Relaxed structures: Ti2Sn3S5Se5

Biaxial strain was applied to Ti2Sn3S5Se5 in the (001) plane. Positive strain is tensile. Indices refer to the conventional cell of the ordered crystal (Cm). The atoms and the rest of the lattice relaxed, so that the only stress is the imposed one.

Ti2Sn3S5Se5 (Cm), relaxed in rev-vdW-DF2 (VASP):
{"group": "Cm", "cell": {"a": 31.927, "b": 3.659, "c": 5.961, "beta": 90.34}, "sites": [["S", "2a", 0.0638, 0, 0.7476], ["S", "2a", 0.1331, 0, 0.2457], ["S", "2a", 0.3706, 0.5, 0.7763], ["S", "2a", 0.4279, 0.5, 0.244], ["S", "2a", 0.4595, 0, 0.7611], ["Se", "2a", 0.0302, 0.5, 0.2698], ["Se", "2a", 0.1668, 0.5, 0.7242], ["Se", "2a", 0.2408, 0.5, 0.2528], ["Se", "2a", 0.2733, 0, 0.7361], ["Se", "2a", 0.3328, 0, 0.2533], ["Sn", "2a", 0.0984, 0.5, 0.9972], ["Sn", "2a", 0.2011, 0, 0.0048], ["Sn", "2a", 0.4961, 0.5, 0.9898], ["Ti", "2a", 0.3077, 0.5, 0.9699], ["Ti", "2a", 0.3976, 0, 0.0273]]}

Ti2Sn3S5Se5 (Cm), +1.5% biaxial strain in the (001) plane, relaxed in r2SCAN+D3(BJ) (VASP):
{"group": "Cm", "cell": {"a": 32.214, "b": 3.699, "c": 5.959, "beta": 90.44}, "sites": [["S", "2a", 0.0638, 0, 0.7579], ["S", "2a", 0.1331, 0, 0.239], ["S", "2a", 0.3701, 0.5, 0.7788], ["S", "2a", 0.4286, 0.5, 0.2368], ["S", "2a", 0.461, 0, 0.7689], ["Se", "2a", 0.0307, 0.5, 0.2659], ["Se", "2a", 0.1664, 0.5, 0.7316], ["Se", "2a", 0.2395, 0.5, 0.2453], ["Se", "2a", 0.2726, 0, 0.7412], ["Se", "2a", 0.3334, 0, 0.2456], ["Sn", "2a", 0.0985, 0.5, 0.999], ["Sn", "2a", 0.2007, 0, 0.003], ["Sn", "2a", 0.4965, 0.5, 0.9951], ["Ti", "2a", 0.307, 0.5, 0.9694], ["Ti", "2a", 0.3981, 0, 0.0224]]}

Ti2Sn3S5Se5 (Cm), +1.5% biaxial strain in the (001) plane, relaxed in rev-vdW-DF2 (VASP):
{"group": "Cm", "cell": {"a": 32.405, "b": 3.714, "c": 5.878, "beta": 90.44}, "sites": [["S", "2a", 0.0637, 0, 0.748], ["S", "2a", 0.133, 0, 0.2468], ["S", "2a", 0.3705, 0.5, 0.7749], ["S", "2a", 0.4277, 0.5, 0.2427], ["S", "2a", 0.4596, 0, 0.762], ["Se", "2a", 0.0302, 0.5, 0.2714], ["Se", "2a", 0.1667, 0.5, 0.7239], ["Se", "2a", 0.2408, 0.5, 0.2521], ["Se", "2a", 0.2735, 0, 0.7368], ["Se", "2a", 0.3331, 0, 0.2523], ["Sn", "2a", 0.0984, 0.5, 0.9977], ["Sn", "2a", 0.2009, 0, 0.0058], ["Sn", "2a", 0.4961, 0.5, 0.9908], ["Ti", "2a", 0.3081, 0.5, 0.9671], ["Ti", "2a", 0.3976, 0, 0.0276]]}

Ti2Sn3S5Se5 (Cm), +3% biaxial strain in the (001) plane, relaxed in r2SCAN+D3(BJ) (VASP):
{"group": "Cm", "cell": {"a": 32.69, "b": 3.753, "c": 5.882, "beta": 90.49}, "sites": [["S", "2a", 0.0638, 0, 0.7584], ["S", "2a", 0.1328, 0, 0.2398], ["S", "2a", 0.3699, 0.5, 0.7777], ["S", "2a", 0.4285, 0.5, 0.2348], ["S", "2a", 0.4612, 0, 0.7696], ["Se", "2a", 0.0307, 0.5, 0.2667], ["Se", "2a", 0.1663, 0.5, 0.7322], ["Se", "2a", 0.2394, 0.5, 0.2448], ["Se", "2a", 0.2728, 0, 0.7428], ["Se", "2a", 0.3338, 0, 0.2444], ["Sn", "2a", 0.0984, 0.5, 0.9994], ["Sn", "2a", 0.2004, 0, 0.0048], ["Sn", "2a", 0.4965, 0.5, 0.9953], ["Ti", "2a", 0.3074, 0.5, 0.9668], ["Ti", "2a", 0.3981, 0, 0.0225]]}

Ti2Sn3S5Se5 (Cm), +3% biaxial strain in the (001) plane, relaxed in rev-vdW-DF2 (VASP):
{"group": "Cm", "cell": {"a": 32.884, "b": 3.769, "c": 5.785, "beta": 90.55}, "sites": [["S", "2a", 0.0636, 0, 0.7482], ["S", "2a", 0.1329, 0, 0.2484], ["S", "2a", 0.3703, 0.5, 0.7729], ["S", "2a", 0.4275, 0.5, 0.2415], ["S", "2a", 0.4598, 0, 0.7624], ["Se", "2a", 0.0303, 0.5, 0.2739], ["Se", "2a", 0.1665, 0.5, 0.723], ["Se", "2a", 0.2408, 0.5, 0.252], ["Se", "2a", 0.2737, 0, 0.7374], ["Se", "2a", 0.3336, 0, 0.2515], ["Sn", "2a", 0.0983, 0.5, 0.9985], ["Sn", "2a", 0.2007, 0, 0.0066], ["Sn", "2a", 0.496, 0.5, 0.9921], ["Ti", "2a", 0.3085, 0.5, 0.9646], ["Ti", "2a", 0.3977, 0, 0.027]]}

Ti2Sn3S5Se5 (Cm), +4.5% biaxial strain in the (001) plane, relaxed in r2SCAN+D3(BJ) (VASP):
{"group": "Cm", "cell": {"a": 33.166, "b": 3.808, "c": 5.8, "beta": 90.59}, "sites": [["S", "2a", 0.0638, 0, 0.7588], ["S", "2a", 0.1326, 0, 0.241], ["S", "2a", 0.3698, 0.5, 0.7762], ["S", "2a", 0.4284, 0.5, 0.2327], ["S", "2a", 0.4613, 0, 0.77], ["Se", "2a", 0.0306, 0.5, 0.2678], ["Se", "2a", 0.1661, 0.5, 0.7327], ["Se", "2a", 0.2392, 0.5, 0.2446], ["Se", "2a", 0.273, 0, 0.7445], ["Se", "2a", 0.3343, 0, 0.2431], ["Sn", "2a", 0.0982, 0.5, 0], ["Sn", "2a", 0.2001, 0, 0.007], ["Sn", "2a", 0.4965, 0.5, 0.9957], ["Ti", "2a", 0.3078, 0.5, 0.9638], ["Ti", "2a", 0.3982, 0, 0.0222]]}

Ti2Sn3S5Se5 (Cm), +4.5% biaxial strain in the (001) plane, relaxed in rev-vdW-DF2 (VASP):
{"group": "Cm", "cell": {"a": 33.363, "b": 3.824, "c": 5.665, "beta": 90.58}, "sites": [["S", "2a", 0.0635, 0, 0.7465], ["S", "2a", 0.1326, 0, 0.25], ["S", "2a", 0.3699, 0.5, 0.7698], ["S", "2a", 0.4272, 0.5, 0.2397], ["S", "2a", 0.4598, 0, 0.7608], ["Se", "2a", 0.0302, 0.5, 0.277], ["Se", "2a", 0.1664, 0.5, 0.7204], ["Se", "2a", 0.2408, 0.5, 0.2543], ["Se", "2a", 0.2739, 0, 0.7393], ["Se", "2a", 0.3341, 0, 0.2529], ["Sn", "2a", 0.0982, 0.5, 0.998], ["Sn", "2a", 0.2005, 0, 0.0074], ["Sn", "2a", 0.496, 0.5, 0.9932], ["Ti", "2a", 0.3089, 0.5, 0.9667], ["Ti", "2a", 0.3979, 0, 0.024]]}

Ti2Sn3S5Se5 (Cm), +4.5% biaxial strain in the (001) plane, other dimensions held, relaxed in r2SCAN+D3(BJ) (VASP):
{"group": "Cm", "cell": {"a": 33.166, "b": 3.808, "c": 6.031, "beta": 90.43}, "sites": [["S", "2a", 0.0637, 0, 0.769], ["S", "2a", 0.1328, 0, 0.2323], ["S", "2a", 0.3701, 0.5, 0.7848], ["S", "2a", 0.4281, 0.5, 0.2266], ["S", "2a", 0.4617, 0, 0.7817], ["Se", "2a", 0.0308, 0.5, 0.2617], ["Se", "2a", 0.166, 0.5, 0.7402], ["Se", "2a", 0.2391, 0.5, 0.2338], ["Se", "2a", 0.2731, 0, 0.7483], ["Se", "2a", 0.3337, 0, 0.2327], ["Sn", "2a", 0.0983, 0.5, 0.0007], ["Sn", "2a", 0.2001, 0, 0.0044], ["Sn", "2a", 0.4967, 0.5, 0.9993], ["Ti", "2a", 0.3076, 0.5, 0.961], ["Ti", "2a", 0.398, 0, 0.0235]]}

Ti2Sn3S5Se5 (Cm), +4.5% biaxial strain in the (001) plane, other dimensions held, relaxed in rev-vdW-DF2 (VASP):
{"group": "Cm", "cell": {"a": 33.363, "b": 3.824, "c": 5.961, "beta": 90.36}, "sites": [["S", "2a", 0.0636, 0, 0.7603], ["S", "2a", 0.1328, 0, 0.2394], ["S", "2a", 0.3706, 0.5, 0.7819], ["S", "2a", 0.427, 0.5, 0.233], ["S", "2a", 0.4604, 0, 0.777], ["Se", "2a", 0.0305, 0.5, 0.2681], ["Se", "2a", 0.1663, 0.5, 0.7321], ["Se", "2a", 0.2404, 0.5, 0.2387], ["Se", "2a", 0.2741, 0, 0.7424], ["Se", "2a", 0.3331, 0, 0.2378], ["Sn", "2a", 0.0983, 0.5, 0.9997], ["Sn", "2a", 0.2003, 0, 0.0058], ["Sn", "2a", 0.4963, 0.5, 0.9965], ["Ti", "2a", 0.3086, 0.5, 0.9571], ["Ti", "2a", 0.3975, 0, 0.0302]]}
